Relaxed structures: LiYO2

Films of LiYO2 with (010) faces were cut to different thicknesses. Each has the bulk's composition, and bare surfaces. The in-plane lattice was held at the bulk's, and all atoms relaxed.

LiYO2 (P21/c), relaxed in PBEsol (Quantum ESPRESSO):
{"group": "P2_1/c", "cell": {"a": 6.154, "b": 6.092, "c": 6.25, "beta": 119.45}, "sites": [["Li", "4e", 0.2935, 0.6566, 0.0681], ["O", "4e", 0.0132, 0.6743, 0.3493], ["O", "4e", 0.4529, 0.108, 0.7638], ["Y", "4e", 0.2325, 0.1311, 0.9769]]}

The (010) surface of LiYO2 (P21/c), 6.1 Å film, relaxed in PBEsol (Quantum ESPRESSO):
16
Lattice="6.2503 0.0001 0 -3.0263 5.3589 0 0 0 17.776" pbc="T T F"
O 3.793 2.286 6.715
Y 5.425 0.965 6.904
O -1.936 5.225 6.991
Li -0.429 3.977 7.061
Li 3.58 3.74 7.775
O 0.985 5.058 7.787
Y 2.321 1.316 8.015
O 0.234 2.314 8.228
O 2.99 3.045 9.548
Y 0.903 4.043 9.761
O 2.239 0.301 9.989
Li -0.356 1.619 10.001
Li 3.653 1.382 10.715
O 5.16 0.134 10.785
Y -2.201 4.394 10.872
O -0.569 3.073 11.061

The (010) surface of LiYO2 (P21/c), 9.1 Å film, relaxed in PBEsol (Quantum ESPRESSO):
24
Lattice="6.2503 0.0001 0 -3.0263 5.3589 0 0 0 20.8216" pbc="T T F"
O 3.817 2.333 6.733
Y 5.481 1.043 6.856
O -1.896 5.28 6.962
Li -0.379 4.028 7.087
Li 3.608 3.8 7.799
O 1.087 5.115 7.779
Y 2.372 1.326 8.038
O 0.255 2.381 8.234
O 2.957 2.988 9.558
Y 1.013 4.143 9.746
Li -0.326 1.612 9.91
O 2.227 0.133 9.953
O 5.352 0.133 10.869
Li 2.799 1.612 10.912
Y -2.112 4.143 11.075
O -0.168 2.988 11.264
O 3.38 2.381 12.588
Y 5.497 1.326 12.784
Li 0.483 3.8 13.022
O -2.038 5.115 13.042
Li 2.746 4.028 13.735
O 1.229 5.28 13.86
Y 2.356 1.043 13.965
O 0.692 2.333 14.088

The (010) surface of LiYO2 (P21/c), 12.2 Å film, relaxed in PBEsol (Quantum ESPRESSO):
32
Lattice="6.2503 0.0001 0 -3.0263 5.3589 0 0 0 23.8671" pbc="T T F"
O 3.798 2.302 6.751
Y 5.45 0.995 6.856
O -1.925 5.245 6.96
Li -0.431 3.99 7.06
Li 3.589 3.764 7.827
O 1.049 5.064 7.763
Y 2.345 1.285 8.048
O 0.216 2.327 8.248
O 2.922 2.953 9.57
Y 0.959 4.075 9.722
O 2.196 0.082 9.944
Li -0.405 1.569 9.916
O 5.266 0.077 10.872
Li 2.715 1.573 10.957
Y -2.16 4.132 11.103
O -0.185 2.922 11.292
O 3.409 2.437 12.576
Y 5.384 1.227 12.764
Li 0.509 3.786 12.91
O -2.042 5.282 12.995
O 1.028 5.277 13.924
Li 3.629 3.79 13.951
Y 2.265 1.284 14.145
O 0.302 2.406 14.297
O 3.007 3.032 15.619
Y 0.879 4.074 15.819
Li -0.365 1.595 16.04
O 2.175 0.295 16.104
Li 3.655 1.369 16.807
O 5.149 0.114 16.907
Y -2.226 4.364 17.011
O -0.574 3.057 17.117

The (010) surface of LiYO2 (P21/c), 15.2 Å film, relaxed in PBEsol (Quantum ESPRESSO):
40
Lattice="6.2503 0.0001 0 -3.0263 5.3589 0 0 0 26.9127" pbc="T T F"
O 3.819 2.332 6.753
Y 5.469 1.024 6.852
O -1.906 5.274 6.96
Li -0.413 4.018 7.057
Li 3.61 3.793 7.831
O 1.068 5.093 7.759
Y 2.364 1.313 8.049
O 0.237 2.356 8.245
O 2.937 2.976 9.574
Y 0.979 4.106 9.717
O 2.21 0.104 9.942
Li -0.374 1.594 9.909
O 5.289 0.106 10.865
Li 2.722 1.596 10.966
Y -2.142 4.151 11.109
O -0.152 2.952 11.294
O 3.432 2.451 12.586
Y 5.42 1.268 12.747
Li 0.57 3.805 12.912
O -2.026 5.309 12.986
O 1.099 5.309 13.927
Li 3.695 3.805 14
Y 2.295 1.268 14.166
O 0.307 2.451 14.327
O 2.973 2.952 15.619
Y 0.983 4.151 15.803
Li -0.403 1.596 15.946
O 2.164 0.106 16.048
O 5.335 0.104 16.971
Li 2.751 1.594 17.004
Y -2.146 4.106 17.196
O -0.188 2.976 17.338
O 3.362 2.356 18.668
Y 5.489 1.313 18.864
Li 0.485 3.793 19.082
O -2.057 5.093 19.154
Li 2.712 4.018 19.855
O 1.219 5.274 19.953
Y 2.344 1.024 20.061
O 0.694 2.332 20.159
